Relaxed structures: Ge3Si5

One point defect at a time was put into Ge3Si5: Si vacancy (site 2 of 3); Ge-on-Si antisite (site 3 of 3); Ge vacancy (next to 1 Ge and 3 Si). The perfect cell has 32 atoms. Its lattice was held, and the atoms relaxed.

Ge3Si5 (C2/c), relaxed in PBE (GPAW):
{"group": "C2/c", "cell": {"a": 7.886, "b": 11.153, "c": 8.818, "beta": 116.56}, "sites": [["Ge", "4e", 0, 0.4387, 0.75], ["Ge", "8f", 0.1209, 0.1862, 0.5], ["Si", "4e", 0, 0.0589, 0.25], ["Si", "8f", 0.1301, 0.3127, 0.0019], ["Si", "8f", 0.2478, 0.0633, 0.7541]]}

A neutral Si vacancy (site 2 of 3) in Ge3Si5 (C2/c), 32-atom cell, relaxed in PBE (GPAW):
31
Lattice="-7.8858 0 0 0 -5.5763 7.8876 0 5.5763 7.8876" pbc="T T T"
Si -2.949 -0.725 1.924
Si -0.987 0.626 1.947
Si -6.914 -0.731 1.993
Ge -4.931 0.693 2.022
Ge -1.018 2.07 3.928
Si -6.936 -2.043 3.966
Ge -2.945 -2.031 3.971
Si -4.893 1.993 4.115
Si -2.962 -0.554 5.929
Ge -6.829 -0.534 5.916
Si -1.015 0.742 5.954
Ge -4.88 1.921 7.659
Si -4.974 -3.46 7.879
Ge -0.958 -3.483 7.882
Si -6.873 -2.043 7.867
Ge -3.002 -2.037 7.872
Si -1.015 2.091 7.894
Ge -6.887 3.443 7.865
Si -2.954 3.438 7.884
Si -6.851 -0.723 9.837
Si -4.929 0.663 9.803
Si -3.013 -0.722 9.914
Ge -0.988 0.666 9.891
Si -3.017 -2.132 11.844
Ge -4.972 2.101 11.815
Ge -6.839 -2.118 11.857
Si -0.959 2.116 11.862
Si -6.91 -0.662 13.809
Ge -2.953 -0.691 13.81
Si -4.965 0.702 13.836
Si -0.958 0.719 13.773

A neutral Ge-on-Si antisite (site 3 of 3) in Ge3Si5 (C2/c), 32-atom cell, relaxed in PBE (GPAW):
32
Lattice="-7.8858 0 0 0 -5.5763 7.8876 0 5.5763 7.8876" pbc="T T T"
Si -2.92 -0.716 1.934
Ge -4.93 0.656 1.936
Si -6.938 -0.716 1.999
Si -0.986 0.653 1.974
Si -6.932 -2.09 3.929
Ge -2.927 -2.077 3.944
Ge -1.018 2.076 3.944
Ge -4.897 2.087 3.958
Ge -6.905 -0.694 5.922
Si -2.953 -0.667 5.922
Si -4.897 0.679 5.919
Si -1.02 0.702 5.946
Si -4.962 -3.488 7.865
Ge -0.953 -3.5 7.897
Si -6.87 -2.092 7.91
Ge -2.986 -2.081 7.895
Ge -4.896 2.076 7.896
Si -1.018 2.089 7.862
Ge -6.935 3.496 7.881
Si -2.922 3.484 7.896
Si -6.871 -0.697 9.823
Si -2.984 -0.696 9.888
Si -4.928 0.659 9.865
Ge -0.984 0.695 9.852
Ge -6.898 -2.051 11.83
Si -2.959 -2.062 11.816
Ge -4.961 2.077 11.831
Si -0.953 2.091 11.847
Ge -2.952 -0.673 13.807
Si -6.904 -0.647 13.807
Si -4.961 0.709 13.831
Si -0.952 0.718 13.778

A neutral Ge vacancy (next to 1 Ge and 3 Si) in Ge3Si5 (C2/c), 32-atom cell, spin-polarized, relaxed in PBE (GPAW):
31
Lattice="-7.8858 0 0 0 -5.5763 7.8876 0 5.5763 7.8876" pbc="T T T"
Si -6.923 -0.767 1.949
Si -2.936 -0.744 1.919
Si -0.98 0.623 1.95
Ge -4.938 0.66 1.984
Si -6.921 -2.068 3.931
Ge -1.013 2.093 3.907
Ge -2.951 -2.052 3.968
Si -4.899 2.091 4.005
Ge -6.879 -0.634 5.931
Si -3.002 -0.592 5.944
Si -1.027 0.715 5.93
Si -4.914 0.833 6.035
Si -4.965 -3.48 7.875
Ge -0.959 -3.508 7.885
Si -6.877 -2.079 7.897
Ge -2.988 -2.064 7.885
Si -1.017 2.062 7.87
Ge -6.809 3.308 7.868
Si -2.936 3.397 7.903
Si -6.846 -0.656 9.797
Si -4.923 0.742 9.75
Si -3.013 -0.667 9.873
Ge -0.991 0.696 9.874
Si -3.005 -2.074 11.802
Ge -6.849 -2.046 11.817
Ge -4.966 2.074 11.8
Si -0.957 2.114 11.877
Si -6.9 -0.704 13.844
Ge -2.967 -0.718 13.825
Si -4.971 0.68 13.837
Si -0.951 0.686 13.782
